TiNi2Zr (Fm-3m)

This crystal was derived from TiNi2Al (Fm-3m) by replacing Al by Zr.

How was it computed?
PBEsol: plane-wave DFT (our DFT code), gave the structure
SevenNet-0: machine-learned potential, relaxed for itself
r2SCAN: meta-GGA DFT (our DFT code), relaxed for itself
LDA: plane-wave DFT (VASP), relaxed for itself

Computing times, on virtual CPUs of a shared Intel Xeon (Granite Rapids) server
Method | k-points | One run
PBEsol (our DFT code) | 12×12×12 | 20 s on 1 CPU
LDA (VASP) | 12×12×12 | not given
r2SCAN (our DFT code) | 12×12×12 | 15 s on 1 CPU
SevenNet-0 | n/a | under 1 s on 1 CPU
One run is the wall time to compute the 4-atom cell from scratch, at fixed geometry with those k-points, plus any analysis of its bands, orbitals and charges, which differs between methods.

A machine-learned potential finds that this structure, once disturbed, distorts and gains at least 76 meV per atom. The density of states is a broadened average over interpolated bands, and can be 20% or more from the value at the Fermi level itself. The properties listed below are for a state with no moment on Ni. The Fermi velocity is from interpolated bands, which at times puts it 10 to 20% too low.

Where are the atoms?
The crystal is cubic (Fm-3m). Its primitive cell in POSCAR format:
TiNi2Zr
1.0
0 3.0754 3.0754
3.0754 0 3.0754
3.0754 3.0754 0
Zr Ti Ni
1 1 2
Direct
0 0 0
0.5 0.5 0.5
0.25 0.25 0.25
0.75 0.75 0.75

What does the calculation predict?
Property | PBEsol | SevenNet-0 | r2SCAN | LDA
Formation energy (eV/atom) | −0.338 | −0.338 | −0.302 | −0.347
Volume per atom (Å³) | 14.54 | 15.16 | 14.86 | 14.12
Density of states at E_F (states/eV per atom) | 1.30 | n/a | 1.19 | 1.29
Highest phonon at Γ (cm⁻¹) | 229 | 188 | 229 | n/a
Mean Fermi velocity (10⁵ m/s) | 3.1 | n/a | 3.3 | 3.2

It has no band gap in PBEsol, and the states at the Fermi level are mainly Ti d and Ni d.

What is known of its stability?
At 0 K, PBEsol finds it unstable against strain.